Relaxed structures: Ba2FeNbO6

One point defect at a time was put into Ba2FeNbO6: O vacancy (next to 1 Nb); Ba vacancy; Nb interstitial. The perfect cell has 30 atoms. Its lattice was held, and the atoms relaxed.

Ba2FeNbO6 (Amm2), spin-polarized, not the ground state, relaxed in PBE:
{"group": "Amm2", "cell": {"a": 8.424, "b": 5.708, "c": 5.711}, "sites": [["Ba", "4c", 0.2714, 0, 0.9991], ["Fe", "2b", 0.5, 0, 0.4965], ["Nb", "2a", 0, 0, 0.5069], ["O", "4c", 0.234, 0, 0.4927], ["O", "4d", 0, 0.2489, 0.2405], ["O", "4e", 0.5, 0.2495, 0.746]]}

A neutral O vacancy (next to 1 Nb) in Ba2FeNbO6 (Amm2), 30-atom cell, spin-polarized, not the ground state, relaxed in PBE:
29
Lattice="0 0 -5.7112 -8.424 0 0 0 8.5624 2.8556" pbc="T T T"
O -0.189 1.388 -4.265
O -4.106 1.349 -4.228
Nb -8.305 0 -2.878
O -6.5 0 -2.878
Fe -4.059 0 -2.878
Ba -6.08 2.889 -2.878
Ba -2.291 2.909 -2.878
Fe -4.162 5.7 -2.878
O -1.998 5.666 -2.878
Nb -0.035 5.705 -2.878
O -6.511 5.871 -2.878
O -4.106 1.348 -1.529
O -0.189 1.388 -1.491
O -8.387 4.281 -1.45
O -4.26 4.281 -1.45
O -4.106 7.214 -1.372
O -0.189 7.174 -1.409
Ba -6.003 0 -0.023
Ba -2.255 0 -0.023
O -6.511 2.691 -0.022
Fe -4.162 2.862 -0.022
O -1.998 2.896 -0.022
Nb -0.035 2.858 -0.022
Ba -6.08 5.674 -0.022
Ba -2.291 5.654 -0.022
O -4.106 7.214 1.326
O -8.387 4.281 1.406
O -4.26 4.282 1.406
O -0.189 7.174 1.364

A neutral Ba vacancy in Ba2FeNbO6 (Amm2), 30-atom cell, spin-polarized, not the ground state, relaxed in PBE:
29
Lattice="0 0 -5.7112 -8.424 0 0 0 8.5624 2.8556" pbc="T T T"
Ba -6.172 0 -5.678
O -8.364 1.417 -4.318
O -4.312 1.407 -4.221
O -6.565 5.659 -2.974
O -2.051 5.724 -2.986
O -2.008 0 -2.876
O -6.252 0 -2.795
Fe -4.345 0 -2.769
Nb -0.183 0 -2.781
Ba -2.239 2.847 -2.818
Ba -6.137 2.918 -2.846
Nb -0.01 5.761 -2.789
Fe -3.891 6.028 -2.731
O -4.141 4.566 -1.772
O -8.399 1.461 -1.549
O -0.121 4.312 -1.498
O -8.364 7.145 -1.462
O -4.221 1.491 -1.368
O -4.312 7.155 -1.365
O -2.051 2.838 -0.13
O -6.565 2.904 -0.118
Ba -6.137 5.644 0.009
Ba -2.239 5.715 0.038
Fe -3.891 2.534 0.124
Nb -0.01 2.801 0.067
O -4.141 3.996 1.084
O -8.399 7.101 1.307
O -0.121 4.25 1.358
O -4.221 7.071 1.488

A neutral Nb interstitial in Ba2FeNbO6 (Amm2), 30-atom cell, spin-polarized, not the ground state, relaxed in PBE:
31
Lattice="0 0 -5.7112 -8.424 0 0 0 8.5624 2.8556" pbc="T T T"
O -4.497 1.367 -4.271
O -0.045 1.427 -4.257
O -8.418 4.266 -4.278
Fe -6.549 1.299 -4.151
O -4.09 4.247 -4.153
O -2.051 0.048 -2.963
Nb -8.39 5.685 -2.867
Ba -2.152 2.913 -2.803
Fe -4.014 5.615 -2.805
O -6.416 5.67 -2.805
O -1.916 5.702 -2.809
Ba -6.012 3.131 -2.466
O -4.103 1.314 -1.481
O -4.083 7.15 -1.484
O -8.374 1.365 -1.413
O -8.377 4.232 -1.395
O -8.398 7.127 -1.433
O -4.035 4.265 -1.258
Nb -8.26 8.561 -0.054
Nb -0.005 2.821 0.007
Ba -2.124 5.618 0.024
O -6.237 8.426 -0.034
Nb -4.018 8.526 -0.05
O -1.958 2.741 0.065
Fe -4.069 2.861 0.093
Ba -6.052 5.567 0.074
O -6.423 2.722 0.21
O -4.058 7.101 1.282
O -8.377 7.1 1.404
Ba -6.069 8.194 2.588
Ba -2.062 8.499 2.79
